Tetragonal MnFeCoAg from first principles

MnFeCoAg was modelled from MnFeCoAu (Pmm2; itself made from PtMn by substitution) by replacing Au by Ag.

Quantum ESPRESSO relaxed the cell in PBE, with GBRV 1.5 ultrasoft PBE pseudopotentials, cutoffs of 50 Ry for the orbitals and 400 Ry for the density, and Gaussian smearing of 0.1 eV. That geometry also served for r2SCAN (VASP). A copy was also relaxed with the machine-learned potential PET-OMat-S.

Computing times, on virtual CPUs of a shared server
Method | k-points | One run
PBE (Quantum ESPRESSO) | 13×13×6 | 2.5 min on 8 CPUs
r2SCAN (VASP) | 13×13×6 | not given
PET-OMat-S | n/a | under 1 s on 1 CPU
One run is the wall time to compute the 4-atom cell from scratch, at fixed geometry with those k-points, plus any analysis of its bands, orbitals and charges, which differs between methods.

The density of states is a broadened average over interpolated bands, and can be 20% or more from the value at the Fermi level itself. The formation energy's elemental references include antiferromagnetic fcc Mn. The Fermi velocity is from interpolated bands, which at times puts it 10 to 20% too low. The spins were started parallel, and another order may lie lower.

The crystal is tetragonal (P4mm). Its primitive cell in extended XYZ format, in Å:
4
Lattice="2.8181 0 0 0 0 -2.8181 0 6.9572 0" pbc="T T T"
Mn 0 6.696 0
Fe 0 3.762 0
Co 1.409 5.148 -1.409
Ag 1.409 1.788 -1.409

Property | Method and value
Formation energy (eV/atom) | PBE gives 0.171, PET-OMat-S gives 0.163
Spin moment per atom (μB) | PBE gives 2.04, r2SCAN gives 2.17
Volume per atom (Å³) | PBE gives 13.81, PET-OMat-S gives 13.80
Bulk modulus (GPa) | PET-OMat-S gives 123
Density of states at E_F (states/eV per atom) | PBE gives 0.75, r2SCAN gives 0.58
Mean Fermi velocity (10⁵ m/s) | PBE gives 2.8, r2SCAN gives 3.4

It has no band gap in PBE.

At 0 K, PET-OMat-S finds it unstable, with imaginary vibration in a supercell of 16 atoms (down to 29i cm⁻¹). In PBE it is unstable against its elements.